Relaxed structures from a DFT study of Pt on Ti's site in TiO2 (P42/mnm)

They can include metastable forms and reference structures, such as a clean host or a free molecule. Learned potentials proposed many of the starting structures, and made any amorphous part.

A periodic cell (O128PtTi63, charge -2), relaxed in r2SCAN:
192
Lattice="-9.1927 -9.1927 0 9.1927 -9.1927 0 0 -9.1927 11.8124" pbc="T T T"
O -6.002 -10.581 0
O -1.4 -10.59 -0.001
O 3.196 -10.59 -0.001
O -7.738 -7.737 0
Ti -0.003 -4.594 -0.001
O -3.23 -3.229 -0.001
O 1.388 -3.191 -0.001
Pt 0.002 -0.002 -0.001
O -0.931 -17.458 1.544
Ti -2.302 -16.086 1.468
Ti 2.3 -16.082 1.45
O -3.7 -14.686 1.474
O 0.898 -14.678 1.48
O -5.496 -12.89 1.474
O -0.903 -12.888 1.473
O 3.691 -12.884 1.485
Ti -6.893 -11.494 1.474
Ti -2.3 -11.49 1.481
Ti 2.301 -11.495 1.479
Ti 6.892 -11.491 1.452
O -8.27 -10.119 1.542
O -3.698 -10.094 1.475
O 0.899 -10.092 1.473
O 5.484 -10.091 1.48
O -5.486 -8.29 1.481
O -0.902 -8.292 1.474
O 3.694 -8.29 1.473
Ti -2.304 -6.89 1.473
Ti 2.298 -6.894 1.482
O -3.694 -5.5 1.485
O 0.901 -5.496 1.474
O -0.902 -3.707 1.481
O -1.399 -10.59 2.949
O 1.397 -7.793 2.949
Ti 0.002 -18.381 2.952
O -3.211 -16.98 2.959
O 1.396 -16.988 2.966
O -1.405 -15.175 2.959
O 3.211 -15.17 2.977
Ti -4.596 -13.79 2.954
Ti -0.004 -13.792 2.952
Ti 4.596 -13.787 2.953
O -7.79 -12.399 2.96
O -3.199 -12.39 2.952
O 1.395 -12.388 2.953
O 5.977 -12.403 2.975
O -5.987 -10.595 2.96
O 3.195 -10.589 2.953
O 7.795 -10.589 2.966
Ti -4.6 -9.193 2.953
Ti 0 -9.192 2.954
Ti 4.598 -9.189 2.952
O -3.197 -7.795 2.953
O -1.398 -5.996 2.952
O 3.198 -5.994 2.952
Ti -0.001 -4.594 2.953
O 0.902 -19.288 4.447
O -0.906 -17.48 4.448
O 3.697 -17.488 4.43
Ti -2.296 -16.089 4.424
Ti 2.299 -16.082 4.397
O -3.698 -14.687 4.427
O 0.895 -14.686 4.429
O 5.499 -14.692 4.438
O -5.498 -12.887 4.427
O -0.9 -12.885 4.431
O 3.692 -12.885 4.439
O 8.294 -12.89 4.43
Ti -6.898 -11.487 4.429
Ti -2.297 -11.489 4.449
Ti 2.299 -11.492 4.43
Ti 6.892 -11.489 4.394
O -3.695 -10.09 4.431
O 0.9 -10.093 4.422
O 5.492 -10.089 4.429
O -0.902 -8.29 4.421
O 3.692 -8.294 4.431
Ti -2.3 -6.892 4.426
O 0.897 -5.498 4.431
Ti 2.297 -6.895 4.451
O -1.4 -19.782 5.908
Ti -0.002 -18.384 5.9
O -3.202 -16.985 5.904
O 1.395 -16.986 5.909
O -5.994 -15.183 5.9
O -1.4 -15.184 5.905
O 3.199 -15.185 5.91
Ti -4.599 -13.788 5.905
Ti -0.001 -13.788 5.905
Ti 4.596 -13.788 5.904
O -7.796 -12.391 5.906
O -3.202 -12.391 5.9
O 1.397 -12.392 5.904
O 5.992 -12.393 5.91
O -5.994 -10.59 5.907
O -1.398 -10.59 5.901
O 3.199 -10.591 5.905
Ti -4.598 -9.192 5.905
Ti -0.001 -9.192 5.908
Ti 4.595 -9.192 5.905
O -3.201 -7.793 5.903
O 1.398 -7.795 5.902
O -1.4 -5.992 5.904
Ti -0.001 -4.596 5.905
O -0.9 -22.078 7.379
Ti -2.301 -20.681 7.358
Ti 2.297 -20.684 7.383
O -3.694 -19.282 7.379
O 0.899 -19.286 7.388
O -5.495 -17.488 7.381
O -0.903 -17.483 7.387
O 3.693 -17.486 7.379
Ti -6.893 -16.087 7.415
Ti -2.302 -16.085 7.378
Ti 2.295 -16.087 7.36
Ti 6.894 -16.088 7.378
O -8.296 -14.686 7.38
O -3.695 -14.691 7.371
O 0.897 -14.691 7.379
O 5.495 -14.689 7.383
O -5.502 -12.884 7.372
O -0.897 -12.89 7.381
O 3.695 -12.889 7.383
Ti -2.301 -11.494 7.413
Ti 2.294 -11.488 7.383
O -3.699 -10.089 7.38
O 0.903 -10.096 7.362
O -0.905 -8.288 7.362
O -7.797 -16.987 8.844
O 5.984 -16.981 8.85
O -5.98 -15.173 8.835
O 7.787 -15.177 8.85
O -3.213 -12.406 8.833
O -1.399 -10.588 8.844
O 3.208 -10.596 8.85
Ti -0.002 -22.981 8.857
O -3.2 -21.582 8.857
O 1.395 -21.58 8.857
O -1.4 -19.783 8.861
O 3.195 -19.781 8.857
Ti -4.601 -18.386 8.859
Ti -0.003 -18.385 8.854
Ti 4.597 -18.384 8.858
O -3.198 -16.988 8.856
O 1.397 -16.986 8.86
O -1.398 -15.189 8.856
O 3.196 -15.186 8.858
Ti -4.598 -13.789 8.857
Ti 0.001 -13.786 8.858
Ti 4.594 -13.787 8.857
O 1.403 -12.401 8.851
Ti -0.003 -9.194 8.855
O 0.899 -23.87 10.329
O -0.904 -22.08 10.336
O 3.691 -22.076 10.325
Ti -2.3 -20.682 10.328
Ti 2.301 -20.686 10.336
O -3.697 -19.286 10.337
O 0.899 -19.285 10.336
O 5.483 -19.286 10.329
O -5.487 -17.485 10.33
O -0.902 -17.484 10.337
O 3.695 -17.483 10.336
O 8.267 -17.457 10.27
Ti -2.303 -16.082 10.33
Ti 2.297 -16.086 10.328
Ti 6.892 -16.084 10.332
O -3.693 -14.692 10.325
O 0.901 -14.688 10.337
O 5.492 -14.686 10.336
O -0.901 -12.899 10.33
O 3.697 -12.89 10.336
Ti 2.296 -11.488 10.339
O 0.928 -10.118 10.265
Ti -6.895 -16.084 10.358
Ti -2.302 -11.495 10.359
O -1.391 -24.386 11.81
O 3.227 -24.347 11.811
Ti 0 -22.982 11.811
O -3.199 -21.583 11.811
O 1.397 -21.582 11.811
Ti -4.6 -18.382 11.811
Ti -0.001 -18.385 11.811
Ti 4.597 -18.387 11.811
O -3.199 -16.987 11.81
O 1.397 -16.986 11.811
O 6 -16.995 11.81
O -1.4 -15.187 11.811
O 3.197 -15.186 11.811
Ti -4.597 -13.788 11.811
Ti 4.595 -13.788 11.81
O -1.457 -10.646 11.81

A periodic cell (O128PtTi63, charge -1, atomic moments summing to 0.9 μB), relaxed in r2SCAN:
192
Lattice="-9.1927 -9.1927 0 9.1927 -9.1927 0 0 -9.1927 11.8124" pbc="T T T"
O -1.393 -15.195 0
Ti 0.002 -13.789 0
O -3.199 -12.391 0
O 1.398 -12.392 0
O -6.003 -10.584 0
O -1.398 -10.591 0
O 3.199 -10.591 0
Ti -4.597 -9.19 0
Ti 0 -9.193 0
Ti 4.596 -9.195 -0.001
Pt 9.19 -9.189 0
O -7.753 -7.754 0
O -3.199 -7.794 0
O 1.398 -7.794 0
O 6.002 -7.801 0
O -5.978 -5.978 0
O -1.398 -5.994 0
O 3.199 -5.994 0
Ti -4.596 -4.596 0
Ti -0.003 -4.596 0
Ti 4.597 -4.597 0
O -3.215 -3.214 -0.001
O 1.392 -3.189 0
O -1.44 -1.439 -0.001
O -0.924 -17.463 1.54
Ti -2.301 -16.086 1.471
Ti 2.299 -16.086 1.469
O -3.698 -14.688 1.475
O 0.9 -14.682 1.479
O -5.495 -12.891 1.476
O -0.903 -12.89 1.475
O 3.694 -12.887 1.481
Ti -6.891 -11.494 1.477
Ti -2.299 -11.491 1.479
Ti 2.301 -11.494 1.48
Ti 6.893 -11.491 1.466
O -8.272 -10.116 1.537
O -3.698 -10.095 1.475
O 0.901 -10.093 1.474
O 5.489 -10.093 1.479
O -5.49 -8.292 1.479
O -0.901 -8.292 1.475
O 3.697 -8.29 1.474
Ti -2.302 -6.892 1.477
Ti 2.299 -6.894 1.479
O -3.694 -5.499 1.481
O 0.902 -5.495 1.475
O -0.901 -3.703 1.479
Ti 0 -18.385 2.966
O -3.205 -16.983 2.957
O 1.399 -16.986 2.963
O -1.403 -15.181 2.957
O 3.206 -15.179 2.969
Ti -4.596 -13.79 2.953
Ti -0.003 -13.791 2.953
Ti 4.596 -13.789 2.953
O -7.791 -12.397 2.959
O -3.199 -12.392 2.952
O 1.396 -12.39 2.953
O 5.985 -12.399 2.967
O -5.989 -10.595 2.959
O -1.398 -10.591 2.951
O 3.197 -10.589 2.953
O 7.792 -10.592 2.963
Ti -4.598 -9.194 2.953
Ti 0.001 -9.193 2.951
Ti 4.598 -9.19 2.952
O -3.198 -7.796 2.953
O 1.398 -7.794 2.95
O -1.396 -5.996 2.952
O 3.2 -5.994 2.952
Ti 0.001 -4.594 2.953
O 0.902 -19.288 4.445
O -0.903 -17.483 4.445
O 3.697 -17.488 4.43
Ti -2.298 -16.087 4.428
Ti 2.299 -16.085 4.414
O -3.697 -14.688 4.429
O 0.897 -14.688 4.429
O 5.498 -14.691 4.435
O -5.496 -12.889 4.429
O -0.899 -12.887 4.431
O 3.695 -12.887 4.435
O 8.295 -12.89 4.43
Ti -6.894 -11.491 4.432
Ti -2.298 -11.491 4.437
Ti 2.3 -11.493 4.428
Ti 6.892 -11.492 4.412
O -3.695 -10.092 4.431
O 0.901 -10.093 4.424
O 5.495 -10.09 4.429
O -0.9 -8.292 4.424
O 3.694 -8.294 4.431
Ti -2.299 -6.893 4.427
Ti 2.299 -6.895 4.437
O 0.899 -5.498 4.431
O -1.401 -19.785 5.909
Ti -0.002 -18.386 5.909
O -3.2 -16.986 5.907
O 1.398 -16.986 5.909
O -5.994 -15.187 5.903
O -1.4 -15.186 5.907
O 3.198 -15.188 5.909
Ti -4.597 -13.789 5.906
Ti 0 -13.789 5.906
Ti 4.597 -13.789 5.906
O -7.794 -12.392 5.908
O -3.199 -12.391 5.903
O 1.399 -12.392 5.905
O 5.994 -12.391 5.909
O -5.993 -10.592 5.909
O -1.398 -10.592 5.903
O 3.2 -10.592 5.906
Ti -4.596 -9.193 5.906
Ti 0.001 -9.192 5.903
Ti 4.596 -9.193 5.906
O -3.2 -7.794 5.903
O 1.4 -7.793 5.904
O -1.399 -5.993 5.904
Ti 0 -4.596 5.906
O -0.899 -22.08 7.382
Ti -2.299 -20.683 7.375
Ti 2.299 -20.685 7.385
O -3.695 -19.284 7.381
O 0.9 -19.286 7.388
O -5.495 -17.488 7.383
O -0.902 -17.485 7.388
O 3.694 -17.486 7.381
Ti -6.892 -16.086 7.4
Ti -2.301 -16.086 7.384
Ti 2.297 -16.088 7.375
Ti 6.894 -16.088 7.38
O -8.295 -14.688 7.382
O -3.695 -14.69 7.377
O 0.899 -14.691 7.381
O 5.496 -14.689 7.383
O -5.498 -12.887 7.377
O -0.897 -12.89 7.383
O 3.697 -12.89 7.383
Ti -2.299 -11.492 7.398
Ti 2.299 -11.491 7.384
O -3.697 -10.09 7.382
O 0.903 -10.095 7.367
O -0.902 -8.29 7.367
O -7.793 -16.986 8.849
O -5.985 -15.179 8.845
O -3.207 -12.399 8.843
O -1.4 -10.592 8.849
Ti 0.002 -9.193 8.847
Ti -0.001 -22.983 8.859
O -3.2 -21.584 8.86
O 1.396 -21.582 8.86
O -1.398 -19.784 8.862
O 3.197 -19.782 8.859
Ti -4.599 -18.388 8.86
Ti -0.001 -18.386 8.861
Ti 4.598 -18.384 8.859
O -3.198 -16.989 8.859
O 1.397 -16.987 8.861
O 5.989 -16.983 8.853
O -1.397 -15.188 8.859
O 3.199 -15.186 8.86
O 7.79 -15.182 8.853
Ti -4.597 -13.789 8.859
Ti 0.002 -13.787 8.859
Ti 4.596 -13.789 8.859
O 1.402 -12.397 8.855
O 3.205 -10.595 8.855
O 0.9 -23.875 10.333
O -0.903 -22.083 10.337
O 3.694 -22.079 10.331
Ti -2.299 -20.684 10.333
Ti 2.301 -20.686 10.335
O -3.698 -19.288 10.338
O 0.9 -19.286 10.338
O 5.489 -19.286 10.333
O -5.49 -17.485 10.334
O -0.901 -17.485 10.338
O 3.697 -17.483 10.337
O 8.271 -17.462 10.273
Ti -6.894 -16.086 10.346
Ti -2.302 -16.084 10.332
Ti 2.298 -16.087 10.333
Ti 6.892 -16.084 10.335
O -3.694 -14.691 10.331
O 0.902 -14.688 10.338
O 5.495 -14.688 10.337
O -0.901 -12.896 10.333
O 3.697 -12.89 10.337
Ti -2.299 -11.493 10.343
Ti 2.301 -11.495 10.341
O 0.924 -10.115 10.275

A periodic cell (O128PtTi63, charge +1, atomic moments summing to 0.9 μB), relaxed in r2SCAN:
192
Lattice="-9.1927 -9.1927 0 9.1927 -9.1927 0 0 -9.1927 11.8124" pbc="T T T"
O -1.394 -15.196 0
Ti 0.004 -13.791 0.001
O -3.199 -12.393 0
O 1.4 -12.394 0
O -6.003 -10.588 0
O -1.397 -10.592 0
O 3.201 -10.593 0
Ti -4.594 -9.19 -0.001
Ti 0 -9.193 0
Ti 4.595 -9.197 0
O -7.819 -7.819 0.001
O -3.2 -7.794 0
O 1.398 -7.795 0
O 6.004 -7.799 0
O -6.006 -6.008 0.001
O -1.399 -5.993 -0.001
O 3.2 -5.994 0
Ti -4.596 -4.597 0
Ti -0.003 -4.596 -0.001
Ti 4.597 -4.598 0
O -3.185 -3.186 -0.001
O 1.394 -3.191 0
O -1.373 -1.375 0
O -0.911 -17.475 1.515
Ti -2.311 -16.078 1.473
Ti 2.319 -16.072 1.514
O -3.699 -14.687 1.476
O 0.901 -14.697 1.476
O -5.493 -12.893 1.477
O -0.9 -12.894 1.476
O 3.7 -12.893 1.476
Ti -6.875 -11.505 1.472
Ti -2.297 -11.492 1.473
Ti 2.299 -11.493 1.477
Ti 6.872 -11.512 1.513
O -8.284 -10.102 1.509
O -3.699 -10.094 1.475
O 0.901 -10.094 1.474
O 5.502 -10.094 1.477
O -5.501 -8.293 1.476
O -0.899 -8.293 1.474
O 3.7 -8.293 1.475
Ti -2.297 -6.894 1.476
Ti 2.298 -6.895 1.472
O -3.698 -5.494 1.476
O 0.901 -5.493 1.475
O -0.901 -3.691 1.475
O -3.199 -12.393 2.95
O -1.398 -10.593 2.949
Ti 0.002 -9.194 2.942
O -3.201 -7.793 2.95
O 1.399 -7.794 2.948
O 3.2 -5.994 2.95
Ti -0.005 -18.384 3.012
O -3.198 -16.987 2.957
O 1.401 -16.988 2.961
O -1.398 -15.189 2.956
O 3.199 -15.188 2.964
Ti -4.595 -13.791 2.958
Ti -0.002 -13.792 2.955
Ti 4.596 -13.79 2.955
O -7.795 -12.388 2.955
O 1.401 -12.395 2.951
O 5.995 -12.392 2.965
O -5.997 -10.59 2.956
O 3.202 -10.595 2.951
O 7.795 -10.595 2.961
Ti -4.596 -9.195 2.955
Ti 4.597 -9.191 2.955
O -1.4 -5.992 2.95
Ti 0.003 -4.594 2.953
O 3.695 -17.486 4.432
Ti -2.304 -16.081 4.431
O -3.697 -14.689 4.43
O 0.901 -14.692 4.432
O 5.496 -14.689 4.428
O -5.496 -12.889 4.429
O -0.9 -12.891 4.428
O 3.699 -12.892 4.429
O 8.293 -12.889 4.432
Ti -6.891 -11.496 4.431
Ti -2.3 -11.494 4.418
Ti 2.301 -11.494 4.428
O -3.697 -10.094 4.427
O 0.904 -10.096 4.418
O 5.5 -10.094 4.432
O -0.902 -8.291 4.418
O 3.697 -8.293 4.427
Ti -2.3 -6.893 4.427
Ti 2.3 -6.892 4.417
O 0.901 -5.495 4.427
O 0.898 -19.285 4.452
O -0.9 -17.487 4.452
Ti 2.292 -16.095 4.455
Ti 6.902 -11.486 4.456
O -1.396 -19.784 5.918
Ti 0 -18.387 5.944
O -3.2 -16.986 5.908
O 1.398 -16.99 5.918
O -5.994 -15.186 5.9
O -1.4 -15.187 5.909
O 3.2 -15.188 5.911
Ti -4.597 -13.788 5.909
Ti 0.001 -13.79 5.906
Ti 4.599 -13.791 5.903
O -7.793 -12.392 5.909
O -3.199 -12.392 5.901
O 1.4 -12.393 5.903
O 5.995 -12.393 5.912
O -5.993 -10.593 5.91
O -1.396 -10.59 5.894
O 3.201 -10.594 5.904
Ti -4.596 -9.194 5.906
Ti 0 -9.192 5.868
Ti 4.597 -9.194 5.906
O -3.198 -7.794 5.903
O 1.397 -7.796 5.894
O -1.399 -5.995 5.903
Ti 0 -4.597 5.906
O -0.9 -22.085 7.386
Ti -2.299 -20.688 7.395
Ti 2.301 -20.686 7.385
O -3.696 -19.286 7.385
O 0.903 -19.289 7.395
O -5.499 -17.486 7.38
O -0.903 -17.484 7.394
O 3.698 -17.485 7.385
Ti -6.901 -16.094 7.355
Ti -2.301 -16.085 7.385
Ti 2.301 -16.086 7.395
Ti 6.892 -16.085 7.381
O -8.292 -14.691 7.38
O -3.698 -14.688 7.383
O 0.901 -14.689 7.385
O 5.497 -14.691 7.383
O -5.495 -12.891 7.384
O -0.9 -12.888 7.38
O 3.698 -12.891 7.382
Ti -2.291 -11.484 7.358
Ti 2.306 -11.498 7.382
O -3.694 -10.094 7.38
O 0.901 -10.093 7.361
O -0.897 -8.295 7.361
O -5.994 -15.188 8.848
O -3.198 -12.391 8.848
Ti 0.008 -9.196 8.802
Ti -0.002 -22.985 8.859
O -3.199 -21.586 8.863
O 1.401 -21.588 8.862
O -1.398 -19.786 8.864
O 3.202 -19.787 8.863
Ti -4.597 -18.389 8.857
Ti -0.001 -18.386 8.87
Ti 4.597 -18.385 8.857
O -7.794 -16.984 8.851
O -3.201 -16.985 8.861
O 1.399 -16.987 8.864
O 5.997 -16.99 8.856
O -1.4 -15.185 8.862
O 3.2 -15.187 8.863
O 7.796 -15.191 8.857
Ti -4.595 -13.789 8.857
Ti 0.002 -13.788 8.857
Ti 4.597 -13.789 8.853
O 1.399 -12.391 8.856
O -1.4 -10.591 8.851
O 3.199 -10.593 8.855
O 0.901 -23.889 10.337
O -0.9 -22.087 10.338
O 3.699 -22.086 10.337
Ti -2.297 -20.685 10.34
Ti 2.298 -20.686 10.336
O -3.699 -19.286 10.337
O 0.9 -19.286 10.338
O 5.502 -19.287 10.336
O -5.501 -17.485 10.336
O -0.9 -17.486 10.338
O 3.701 -17.486 10.337
O 8.285 -17.477 10.303
Ti -6.871 -16.068 10.299
Ti -2.298 -16.087 10.335
Ti 2.298 -16.088 10.339
Ti 6.877 -16.074 10.339
O -3.699 -14.687 10.336
O 0.901 -14.686 10.337
O 5.494 -14.687 10.335
O -0.901 -12.883 10.336
O 3.7 -12.893 10.336
Ti -2.317 -11.508 10.298
Ti 2.311 -11.505 10.339
O 0.912 -10.105 10.296
Pt 0.002 -9.194 11.81

A periodic cell (O52PtTi25, charge +2, net moment 2 μB), relaxed in HSE06:
78
Lattice="9.1927 0 -2.9531 0 4.5963 -8.8593 4.5963 9.1927 0" pbc="T T T"
O 8.312 5.482 -10.346
Ti 6.837 6.955 -10.343
O 10.096 8.303 -10.333
O 8.31 10.081 -10.329
Ti 11.456 11.487 -10.297
O 10.081 12.896 -10.338
Ti 4.61 4.614 -8.865
O 1.39 5.982 -8.859
O 6.018 5.993 -8.865
O 10.593 5.994 -8.866
O 3.179 7.769 -8.864
O 7.803 7.777 -8.865
Ti 4.566 9.209 -8.88
O 5.998 10.597 -8.862
O 10.608 10.604 -8.854
O 7.788 12.382 -8.861
O 12.392 12.394 -8.865
Ti 9.202 9.148 -8.84
Ti 9.194 4.593 -8.729
O 0.887 3.713 -7.395
O 5.493 3.7 -7.377
O 3.714 5.488 -7.386
O 8.302 5.489 -7.365
Ti 2.327 6.903 -7.36
Ti 6.879 6.907 -7.377
O 5.489 8.297 -7.395
O 10.092 8.297 -7.379
O 3.702 10.078 -7.392
O 8.31 10.08 -7.384
O 12.9 10.087 -7.399
Ti 6.961 11.448 -7.407
Ti 11.477 11.512 -7.362
Ti 4.617 9.214 -5.969
O 3.178 3.197 -5.916
O 7.8 3.182 -5.892
Ti 4.592 4.607 -5.924
O 6.005 6.002 -5.905
O 10.605 6.009 -5.9
O 3.189 7.779 -5.912
O 7.789 7.786 -5.906
Ti 9.206 9.182 -5.888
O 5.994 10.607 -5.919
O 10.615 10.591 -5.896
Ti 9.177 4.575 -5.843
Ti 2.321 2.276 -4.451
Ti 11.466 6.883 -4.451
Ti 6.832 2.341 -4.404
O 0.894 3.702 -4.412
O 5.483 3.709 -4.427
O 10.091 3.711 -4.419
O 3.701 5.492 -4.433
O 8.304 5.491 -4.417
Ti 2.303 6.895 -4.428
Ti 6.917 6.882 -4.436
O 5.492 8.299 -4.447
O 10.079 8.3 -4.425
O 8.301 10.089 -4.435
O 12.905 10.076 -4.418
Ti 4.605 9.194 -3.082
O 6.006 1.407 -2.95
O 3.185 3.185 -2.957
Ti 4.592 4.642 -2.971
O 12.404 7.806 -2.952
O 1.401 1.394 -2.946
O 7.795 3.191 -2.95
Ti 9.226 4.576 -2.931
O 5.99 6.011 -2.947
O 10.615 6.019 -2.948
O 3.2 7.795 -2.946
O 7.775 7.795 -2.947
Ti 9.181 9.171 -2.946
O 3.712 0.893 -1.474
Ti 2.337 2.301 -1.515
O 5.482 3.708 -1.483
O 3.698 5.486 -1.479
Ti 6.953 6.83 -1.468
O 5.481 8.307 -1.464
Pt 0.001 0.001 0

A periodic cell (O52PtTi25, charge +1, net moment 1 μB), relaxed in HSE06:
78
Lattice="9.1927 0 -2.9531 0 4.5963 -8.8593 4.5963 9.1927 0" pbc="T T T"
Pt 9.192 4.597 -11.809
O 8.286 5.504 -10.292
Ti 6.89 6.894 -10.341
O 10.091 8.297 -10.337
O 8.309 10.083 -10.336
Ti 11.46 11.478 -10.286
O 10.089 12.897 -10.333
Ti 4.609 4.615 -8.859
O 1.369 5.962 -8.863
O 5.999 6.004 -8.852
O 10.604 6 -8.855
O 3.172 7.762 -8.864
O 7.788 7.79 -8.852
Ti 4.585 9.191 -8.875
Ti 9.179 9.167 -8.853
O 6.003 10.596 -8.861
O 10.601 10.601 -8.853
O 7.786 12.382 -8.863
Ti 9.182 4.604 -8.793
O 12.387 12.381 -8.848
O 0.898 3.7 -7.369
O 5.489 3.703 -7.381
O 3.697 5.488 -7.386
O 8.301 5.49 -7.368
Ti 6.884 6.907 -7.375
O 5.484 8.302 -7.386
O 10.088 8.298 -7.383
O 3.701 10.09 -7.391
O 8.308 10.083 -7.383
O 12.899 10.083 -7.389
Ti 6.925 11.479 -7.404
Ti 11.488 11.5 -7.36
Ti 2.319 6.908 -7.346
O 3.19 3.193 -5.913
O 7.794 3.188 -5.898
Ti 4.593 4.598 -5.909
Ti 9.184 4.571 -5.876
O 6.001 6 -5.905
O 10.605 6.002 -5.901
O 3.189 7.787 -5.911
O 7.792 7.788 -5.906
Ti 4.606 9.22 -5.936
Ti 9.207 9.191 -5.902
O 5.999 10.601 -5.913
O 10.603 10.595 -5.899
Ti 2.31 2.287 -4.453
Ti 11.474 6.877 -4.465
Ti 6.87 2.309 -4.408
O 0.894 3.706 -4.423
O 5.485 3.705 -4.429
O 10.092 3.698 -4.42
O 3.706 5.491 -4.429
O 8.309 5.487 -4.426
Ti 2.304 6.894 -4.428
Ti 6.911 6.883 -4.438
O 5.493 8.299 -4.444
O 10.096 8.3 -4.426
O 8.304 10.086 -4.431
O 12.895 10.088 -4.443
O 1.406 1.407 -2.963
O 3.192 3.188 -2.959
O 7.791 3.192 -2.951
Ti 4.615 4.622 -2.957
O 6.005 5.998 -2.959
O 3.19 7.788 -2.957
O 7.794 7.785 -2.96
Ti 4.617 9.182 -3.018
Ti 9.182 9.171 -2.952
O 6.007 1.407 -2.949
Ti 9.208 4.593 -2.937
O 10.621 6.026 -2.948
O 12.424 7.825 -2.95
O 3.704 0.892 -1.478
Ti 2.333 2.312 -1.527
O 5.483 3.706 -1.476
O 3.702 5.492 -1.475
Ti 6.903 6.888 -1.47
O 5.506 8.285 -1.518

A periodic cell (O52PtTi25), relaxed in HSE06:
78
Lattice="9.1927 0 -2.9531 0 4.5963 -8.8593 4.5963 9.1927 0" pbc="T T T"
O 8.283 5.505 -10.285
Ti 6.897 6.887 -10.342
O 10.092 8.306 -10.331
O 8.305 10.087 -10.334
Ti 11.489 11.493 -10.324
O 10.081 12.895 -10.33
Ti 4.603 4.606 -8.857
O 1.405 5.998 -8.858
O 5.997 6.006 -8.854
O 10.6 6.003 -8.855
O 3.184 7.775 -8.86
O 7.789 7.793 -8.854
Ti 4.596 9.191 -8.866
Ti 9.188 9.184 -8.854
O 5.998 10.599 -8.862
O 10.598 10.599 -8.857
O 7.783 12.387 -8.861
O 12.382 12.38 -8.855
Ti 9.197 4.593 -8.837
O 5.488 3.703 -7.383
O 3.707 5.488 -7.377
O 8.302 5.491 -7.376
Ti 2.299 6.888 -7.37
Ti 6.899 6.899 -7.384
O 5.487 8.302 -7.387
O 10.09 8.301 -7.382
O 3.703 10.077 -7.384
O 8.3 10.086 -7.383
O 12.897 10.085 -7.389
Ti 6.901 11.492 -7.387
Ti 11.492 11.493 -7.382
O 0.909 3.685 -7.335
O 3.199 3.187 -5.905
O 7.787 3.195 -5.909
Ti 4.601 4.596 -5.904
Ti 9.188 4.592 -5.895
O 6.005 6.001 -5.905
O 10.599 6.002 -5.904
O 3.195 7.787 -5.907
O 7.788 7.788 -5.906
Ti 4.6 9.2 -5.915
Ti 9.2 9.194 -5.907
O 6.006 10.594 -5.903
O 10.594 10.602 -5.908
O 12.882 10.105 -4.482
Ti 2.306 2.292 -4.434
Ti 6.896 2.295 -4.424
O 0.894 3.705 -4.424
O 5.493 3.702 -4.428
O 10.09 3.712 -4.427
O 3.703 5.489 -4.43
O 8.306 5.488 -4.424
Ti 2.304 6.895 -4.428
Ti 6.898 6.893 -4.43
Ti 11.493 6.896 -4.442
O 5.492 8.298 -4.434
O 10.086 8.3 -4.435
O 8.305 10.086 -4.428
Pt 9.19 0.006 -2.957
O 1.412 1.408 -2.957
O 3.194 3.188 -2.953
O 7.796 3.19 -2.95
Ti 4.607 4.604 -2.956
O 6.004 5.996 -2.957
O 10.61 6.013 -2.951
O 3.193 7.784 -2.957
O 7.796 7.784 -2.958
O 12.39 7.79 -2.951
Ti 4.606 9.193 -2.971
Ti 9.188 9.179 -2.952
O 6.009 1.402 -2.95
Ti 9.198 4.591 -2.945
O 3.712 0.894 -1.481
Ti 2.305 2.298 -1.489
O 5.487 3.703 -1.477
O 3.701 5.483 -1.481
Ti 6.897 6.89 -1.469
O 5.509 8.283 -1.525

A periodic cell (O52PtTi25, charge -1, net moment 1 μB), relaxed in HSE06:
78
Lattice="9.1927 0 -2.9531 0 4.5963 -8.8593 4.5963 9.1927 0" pbc="T T T"
O 8.269 5.516 -10.266
Ti 6.896 6.885 -10.344
O 10.083 8.296 -10.328
O 8.294 10.072 -10.334
Ti 11.48 11.473 -10.348
O 10.077 12.888 -10.33
Ti 4.609 4.604 -8.859
Ti 9.198 4.598 -8.86
O 10.608 6.008 -8.861
O 1.509 6.095 -8.858
O 3.235 7.834 -8.857
O 7.783 7.79 -8.851
Ti 4.607 9.189 -8.862
Ti 9.194 9.191 -8.855
O 6.004 10.619 -8.857
O 7.786 12.395 -8.858
O 12.372 12.375 -8.861
Pt 4.601 13.786 -8.859
O 5.988 6.006 -8.85
O 10.576 10.578 -8.837
O 5.489 3.704 -7.387
O 3.714 5.496 -7.377
O 8.292 5.49 -7.378
Ti 2.316 6.909 -7.383
Ti 6.907 6.899 -7.381
O 5.503 8.311 -7.38
O 10.082 8.293 -7.378
O 3.709 10.089 -7.374
O 8.295 10.078 -7.379
O 12.901 10.093 -7.388
Ti 6.899 11.494 -7.372
Ti 11.497 11.486 -7.401
O 0.921 3.673 -7.31
O 3.21 3.194 -5.898
O 7.778 3.192 -5.918
Ti 4.598 4.59 -5.907
Ti 9.193 4.596 -5.906
O 6.001 6.002 -5.905
O 10.582 5.983 -5.929
O 3.211 7.806 -5.882
O 7.791 7.786 -5.906
Ti 4.598 9.195 -5.906
Ti 9.2 9.2 -5.904
O 6.015 10.597 -5.894
O 10.583 10.594 -5.913
O 12.872 10.116 -4.5
Ti 2.3 2.301 -4.412
Ti 6.895 2.295 -4.441
O 0.892 3.696 -4.424
O 5.497 3.711 -4.433
O 10.084 3.699 -4.437
O 3.711 5.496 -4.433
O 8.29 5.477 -4.432
Ti 2.303 6.894 -4.428
Ti 6.888 6.892 -4.432
Ti 11.478 6.877 -4.428
O 5.501 8.299 -4.434
O 10.079 8.292 -4.435
O 8.304 10.085 -4.424
O 1.421 1.413 -2.95
O 6.008 1.393 -2.953
O 3.217 3.211 -2.974
O 7.789 3.168 -2.955
Ti 4.6 4.597 -2.956
O 6.011 5.999 -2.96
O 10.559 5.955 -2.954
O 12.285 7.693 -2.953
O 3.185 7.781 -2.952
O 7.806 7.782 -2.962
Ti 4.601 9.19 -2.95
Ti 9.182 9.183 -2.952
Ti 9.187 4.597 -2.949
O 3.716 0.901 -1.482
Ti 2.313 2.316 -1.464
O 5.499 3.717 -1.478
O 3.71 5.493 -1.483
Ti 6.897 6.898 -1.467
O 5.524 8.273 -1.548
